Relaxed structures: HfTiSe3Te

In HfTiSe3Te, one Ti atom in 4 was replaced by V, Nb or Bi. All runs used one cell of 24 atoms, in which the atoms and the lattice relaxed.

V substituting for Ti in HfTiSe3Te (P21/m), 1 in 4, spin-polarized, relaxed in r2SCAN+D3(BJ):
24
Lattice="0 -7.3914 0 6.417 3.6957 0.003 0.0058 3.6957 12.4636" pbc="T T T"
V 4.81 -0.924 0.018
Ti 4.813 2.772 0.021
Se 2.659 -4.62 1.449
Se 2.671 -0.924 1.422
Se 5.896 -2.776 1.456
Se 5.896 0.928 1.456
Te 3.742 -2.77 4.383
Te 3.742 0.923 4.383
Se 0.549 -4.62 4.64
Se 0.55 -0.924 4.639
Hf 1.559 -2.772 6.212
Hf 1.559 0.924 6.212
Hf 4.869 -0.924 6.257
Hf 4.87 2.772 6.253
Se 5.88 0.925 7.827
Se 5.88 4.619 7.827
Te 2.687 -0.924 8.085
Te 2.69 2.772 8.083
Se 0.515 -0.924 11.015
Se 3.755 0.919 11.037
Se 0.523 2.772 10.994
Se 3.755 4.625 11.037
Ti 1.602 -2.77 12.448
Ti 1.602 0.923 12.448

V substituting for Ti in HfTiSe3Te (P21/m), 1 in 4, spin-polarized, relaxed in rVV10:
24
Lattice="0 -7.4581 0 6.4795 3.7291 -0.0012 -0.0023 3.7291 12.5701" pbc="T T T"
V 4.845 -0.932 0.025
Ti 4.875 2.797 0.016
Se 2.677 -4.661 1.476
Se 5.942 -2.787 1.486
Se 2.692 -0.932 1.455
Se 5.942 0.922 1.486
Te 3.776 -2.794 4.398
Te 3.776 0.93 4.398
Se 0.55 -4.661 4.655
Se 0.551 -0.932 4.653
Hf 1.573 -2.797 6.261
Hf 4.915 -0.932 6.312
Hf 1.573 0.932 6.261
Hf 4.916 2.797 6.305
Se 5.938 0.934 7.915
Se 5.938 4.66 7.915
Te 2.712 -0.932 8.174
Te 2.715 2.797 8.171
Se 0.503 -0.932 11.079
Se 3.791 0.947 11.112
Se 0.511 2.797 11.065
Se 3.791 4.647 11.112
Ti 1.612 -2.785 12.548
Ti 1.612 0.92 12.548

Nb substituting for Ti in HfTiSe3Te (P21/m), 1 in 4, relaxed in r2SCAN+D3(BJ):
24
Lattice="0 -7.3789 0 6.4094 3.6894 -0.0027 -0.0051 3.6894 12.652" pbc="T T T"
Nb 4.8 -0.922 0.021
Ti 4.816 2.767 0.019
Se 2.658 -4.612 1.447
Se 5.901 -2.782 1.505
Se 2.64 -0.922 1.484
Se 5.901 0.938 1.505
Te 3.725 -2.768 4.47
Te 3.725 0.923 4.47
Se 0.54 -4.612 4.732
Se 0.539 -0.922 4.735
Hf 1.55 -2.768 6.305
Hf 4.855 -0.922 6.341
Hf 1.55 0.923 6.305
Hf 4.854 2.767 6.342
Se 5.864 0.922 7.913
Se 5.864 4.612 7.913
Te 2.678 -0.922 8.173
Te 2.678 2.767 8.178
Se 0.532 -0.922 11.149
Se 3.737 0.905 11.169
Se 0.513 2.767 11.184
Se 3.737 4.629 11.169
Ti 1.598 -2.762 12.632
Ti 1.598 0.917 12.632

Nb substituting for Ti in HfTiSe3Te (P21/m), 1 in 4, relaxed in rVV10:
24
Lattice="0 -7.4589 0 6.479 3.7294 -0.0019 -0.0037 3.7294 12.709" pbc="T T T"
Nb 4.849 -0.932 0.027
Ti 4.873 2.797 0.023
Se 2.684 -4.662 1.475
Se 5.967 -2.814 1.541
Se 2.666 -0.932 1.514
Se 5.967 0.949 1.541
Te 3.769 -2.798 4.465
Te 3.769 0.933 4.465
Se 0.544 -4.662 4.722
Se 0.543 -0.932 4.726
Hf 1.566 -2.798 6.328
Hf 1.566 0.933 6.328
Hf 4.908 -0.932 6.375
Hf 4.907 2.797 6.377
Se 5.929 0.932 7.981
Se 5.929 4.662 7.981
Te 2.704 -0.932 8.235
Te 2.703 2.797 8.241
Se 0.539 -0.932 11.171
Se 3.781 0.914 11.196
Se 0.518 2.797 11.209
Se 3.781 4.68 11.196
Ti 1.62 -2.789 12.683
Ti 1.62 0.924 12.683

Bi substituting for Ti in HfTiSe3Te (P21/m), 1 in 4, relaxed in r2SCAN+D3(BJ):
24
Lattice="0 -7.5851 0 6.5892 3.7926 -0.0062 -0.0112 3.7926 12.3843" pbc="T T T"
Bi 4.94 -0.948 0.07
Se 2.734 -4.741 1.427
Se 6.153 -3.032 1.498
Se 2.522 -0.948 1.481
Se 6.153 1.136 1.498
Te 3.821 -2.849 4.377
Te 3.821 0.953 4.377
Se 0.55 -4.741 4.623
Se 0.544 -0.948 4.642
Hf 1.575 -2.847 6.163
Hf 4.997 -0.948 6.191
Hf 1.575 0.951 6.163
Hf 4.993 2.844 6.209
Se 6.023 0.943 7.734
Se 6.023 4.746 7.734
Te 2.751 -0.948 7.97
Te 2.744 2.844 7.992
Se 0.704 -0.948 10.9
Se 3.744 0.796 10.918
Se 0.525 2.844 10.93
Se 3.744 4.893 10.918
Ti 1.651 -2.819 12.371
Ti 1.651 0.923 12.371
Ti 4.989 6.637 12.364

Bi substituting for Ti in HfTiSe3Te (P21/m), 1 in 4, relaxed in rVV10:
24
Lattice="0 -7.6955 0 6.6858 3.8477 -0.0076 -0.014 3.8477 12.398" pbc="T T T"
Ti 1.703 -6.669 0
Ti 1.703 -2.95 0
Bi 4.995 -0.962 0.08
Se 2.728 -4.81 1.47
Se 6.227 -3.098 1.527
Se 2.53 -0.962 1.505
Se 6.227 1.174 1.527
Te 3.882 -2.89 4.359
Te 3.882 0.966 4.359
Se 0.561 -4.81 4.597
Se 0.553 -0.962 4.622
Hf 1.599 -2.89 6.165
Hf 5.077 -0.962 6.199
Hf 1.599 0.966 6.165
Hf 5.073 2.886 6.219
Se 6.116 0.956 7.771
Se 6.116 4.816 7.771
Te 2.794 -0.962 7.995
Te 2.789 2.886 8.022
Se 0.715 -0.962 10.884
Se 3.771 0.798 10.906
Se 0.522 2.886 10.903
Se 3.771 4.973 10.906
Ti 5.138 6.734 12.337
